Relaxed structures: CsClF2

One point defect at a time was put into CsClF2: F vacancy; Cl vacancy. The perfect cell has 32 atoms. Its lattice was held, and the atoms relaxed.

CsClF2 (R-3m), relaxed in r2SCAN+D4:
{"group": "R-3m", "cell": {"a": 5.022, "c": 15.945}, "sites": [["Cl", "3b", 0, 0, 0.5], ["Cs", "3a", 0, 0, 0], ["F", "6c", 0, 0, 0.3829]]}

A neutral F vacancy in CsClF2 (R-3m), 32-atom cell, spin-polarized, relaxed in r2SCAN:
{"group": "R3m", "cell": {"a": 10.03, "c": 32.634}, "sites": [["Cl", "3a", 0, 0, 0.2646], ["Cl", "3a", 0, 0, 0.7535], ["Cl", "9b", 0.0025, 0.5013, 0.2495], ["Cl", "9b", 0.1684, 0.3367, 0.0803], ["Cs", "3a", 0, 0, 0.0071], ["Cs", "3a", 0, 0, 0.4891], ["Cs", "9b", 0.1698, 0.3395, 0.8399], ["Cs", "9b", 0.1715, 0.343, 0.3302], ["F", "3a", 0, 0, 0.1965], ["F", "3a", 0, 0, 0.6953], ["F", "3a", 0, 0, 0.8101], ["F", "9b", 0.0111, 0.5056, 0.8038], ["F", "9b", 0.0156, 0.5078, 0.1926], ["F", "9b", 0.1721, 0.3441, 0.6402], ["F", "9b", 0.1756, 0.3513, 0.0229]]}

A neutral F vacancy in CsClF2 (R-3m), 32-atom cell, spin-polarized, relaxed in PBEsol:
{"group": "R3m", "cell": {"a": 9.851, "c": 33.738}, "sites": [["Cl", "3a", 0, 0, 0.2331], ["Cl", "3a", 0, 0, 0.7481], ["Cl", "9b", 0.0026, 0.5013, 0.7526], ["Cl", "9b", 0.168, 0.336, 0.5842], ["Cs", "3a", 0, 0, 0.0142], ["Cs", "3a", 0, 0, 0.4898], ["Cs", "9b", 0.0064, 0.5032, 0.9925], ["Cs", "9b", 0.0097, 0.5048, 0.505], ["F", "3a", 0, 0, 0.2984], ["F", "3a", 0, 0, 0.6933], ["F", "3a", 0, 0, 0.8043], ["F", "9b", 0.0179, 0.509, 0.1956], ["F", "9b", 0.0239, 0.5119, 0.8079], ["F", "9b", 0.1759, 0.3519, 0.0311], ["F", "9b", 0.1781, 0.3563, 0.6391]]}

A neutral F vacancy in CsClF2 (R-3m), 32-atom cell, spin-polarized, relaxed in r2SCAN+D4:
{"group": "R3m", "cell": {"a": 10.043, "c": 31.89}, "sites": [["Cl", "3a", 0, 0, 0.235], ["Cl", "3a", 0, 0, 0.7452], ["Cl", "9b", 0.003, 0.5015, 0.7533], ["Cl", "9b", 0.1682, 0.3365, 0.584], ["Cs", "3a", 0, 0, 0.0109], ["Cs", "3a", 0, 0, 0.4938], ["Cs", "9b", 0.0064, 0.5032, 0.9932], ["Cs", "9b", 0.0098, 0.5049, 0.5026], ["F", "3a", 0, 0, 0.3046], ["F", "3a", 0, 0, 0.6872], ["F", "3a", 0, 0, 0.8046], ["F", "9b", 0.0087, 0.5044, 0.192], ["F", "9b", 0.0166, 0.5083, 0.8121], ["F", "9b", 0.1719, 0.3437, 0.0286], ["F", "9b", 0.174, 0.348, 0.6422]]}

A neutral Cl vacancy in CsClF2 (R-3m), 32-atom cell, spin-polarized, relaxed in r2SCAN:
{"group": "R-3m", "cell": {"a": 10.03, "c": 32.634}, "sites": [["Cl", "3a", 0, 0, 0], ["Cl", "9d", 0, 0.5, 0.5], ["Cl", "9e", 0, 0.5, 0], ["Cs", "6c", 0, 0, 0.2393], ["Cs", "18h", 0.0127, 0.5064, 0.252], ["F", "6c", 0, 0, 0.0566], ["F", "6c", 0, 0, 0.4296], ["F", "18h", 0.0103, 0.5052, 0.557], ["F", "18h", 0.0212, 0.5106, 0.9435]]}

A neutral Cl vacancy in CsClF2 (R-3m), 32-atom cell, spin-polarized, relaxed in PBEsol:
{"group": "R-3m", "cell": {"a": 9.851, "c": 33.738}, "sites": [["Cl", "3b", 0, 0, 0.5], ["Cl", "9d", 0, 0.5, 0.5], ["Cl", "9e", 0, 0.5, 0], ["Cs", "6c", 0, 0, 0.2523], ["Cs", "18h", 0.0167, 0.5084, 0.747], ["F", "6c", 0, 0, 0.064], ["F", "6c", 0, 0, 0.4456], ["F", "18h", 0.0012, 0.5006, 0.0551], ["F", "18h", 0.01, 0.505, 0.4453]]}

A neutral Cl vacancy in CsClF2 (R-3m), 32-atom cell, spin-polarized, relaxed in r2SCAN+D4:
{"group": "R-3m", "cell": {"a": 10.043, "c": 31.89}, "sites": [["Cl", "3b", 0, 0, 0.5], ["Cl", "9d", 0, 0.5, 0.5], ["Cl", "9e", 0, 0.5, 0], ["Cs", "6c", 0, 0, 0.2594], ["Cs", "18h", 0.0131, 0.5066, 0.7509], ["F", "6c", 0, 0, 0.0688], ["F", "6c", 0, 0, 0.4422], ["F", "18h", 0.0094, 0.5047, 0.0583], ["F", "18h", 0.0178, 0.5089, 0.4421]]}
